Relaxed structures: CuNbO3

Films of CuNbO3 with (11-20) faces were cut to different thicknesses. Each has the bulk's composition, and bare surfaces. The in-plane lattice was held at the bulk's, and all atoms relaxed.

The (11-20) surface of CuNbO3 (R-3c), 5.1 Å film, relaxed in PBEsol (VASP):
20
Lattice="7.611 0.0028 0 -0.6497 5.5683 0 0 0 17.5263" pbc="T T F"
Cu 1.903 0.001 6.428
O 3.191 1.256 6.439
O -0.035 4.314 6.439
O 5.383 2.786 7.224
Cu 5.708 0.002 7.618
Nb 3.491 2.458 7.75
Nb -0.335 3.111 7.75
O 7.217 1.061 8.026
O 1.578 2.785 8.026
O 3.549 4.512 8.026
O 1.903 0.001 9.5
O 3.874 1.727 9.5
O 6.893 3.845 9.5
Nb -0.01 0.327 9.777
Nb 3.166 5.242 9.777
Cu 5.383 2.786 9.908
O 5.708 0.002 10.303
O 0.29 1.53 11.088
Cu 1.578 2.785 11.098
O 2.866 4.04 11.088

The (11-20) surface of CuNbO3 (R-3c), 7.7 Å film, relaxed in PBEsol (VASP):
30
Lattice="7.611 0.0028 0 -0.6497 5.5683 0 0 0 20.1" pbc="T T F"
Cu 1.903 0.001 6.256
O 3.012 1.413 6.333
O 0.144 4.157 6.333
O 5.383 2.786 6.964
Nb 3.518 2.655 7.548
Nb 7.249 2.918 7.548
Cu 5.708 0.002 7.876
O 1.578 2.785 8.043
O 7.243 0.968 8.277
O 3.524 4.605 8.277
O 4.05 1.765 9.143
O 6.717 3.808 9.143
O 1.903 0.001 9.585
Cu 1.578 2.785 9.94
Nb 0 0 10.05
Nb 3.805 0.001 10.05
Cu 5.383 2.786 10.16
O 5.708 0.002 10.515
O 0.245 1.764 10.957
O 2.911 3.806 10.957
O 3.438 0.966 11.823
O -0.282 4.603 11.823
O 5.383 2.786 12.057
Cu 1.903 0.001 12.224
Nb -0.288 2.653 12.552
Nb 3.443 2.917 12.552
O 1.578 2.785 13.136
Cu 5.708 0.002 13.844
O 6.817 1.414 13.767
O 3.95 4.158 13.767

The (11-20) surface of CuNbO3 (R-3c), 10.3 Å film, relaxed in PBEsol (VASP):
40
Lattice="7.611 0.0028 0 -0.6497 5.5683 0 0 0 22.6737" pbc="T T F"
Cu 1.903 0.001 6.212
O 3.062 1.357 6.296
O 0.094 4.212 6.296
O 5.383 2.786 6.987
Nb 3.538 2.523 7.585
Nb 7.229 3.049 7.585
Cu 5.708 0.002 7.881
O 1.578 2.785 8.031
O 7.22 1.038 8.192
O 3.547 4.535 8.192
O 4.09 1.621 9.143
O 6.677 3.951 9.143
O 1.903 0.001 9.614
Nb 0.013 0.286 9.966
Cu 1.578 2.785 9.952
Nb 3.142 5.284 9.966
Cu 5.383 2.786 10.117
O 5.708 0.002 10.606
O 0.167 1.888 10.987
O 2.989 3.681 10.987
O 3.314 0.897 11.686
O -0.158 4.673 11.686
O 5.383 2.786 12.068
Cu 5.708 0.002 12.557
Cu 1.903 0.001 12.722
Nb 3.467 2.499 12.708
Nb -0.311 3.07 12.708
O 1.578 2.785 13.06
O 7.002 1.167 13.53
O 3.765 4.405 13.53
O 3.872 1.75 14.481
O 6.895 3.822 14.481
O 1.903 0.001 14.642
Cu 5.383 2.786 14.793
Nb 7.554 0.265 15.089
Nb 3.213 5.308 15.089
O 5.708 0.002 15.687
O 0.419 1.428 16.378
O 2.737 4.141 16.378
Cu 1.578 2.785 16.461
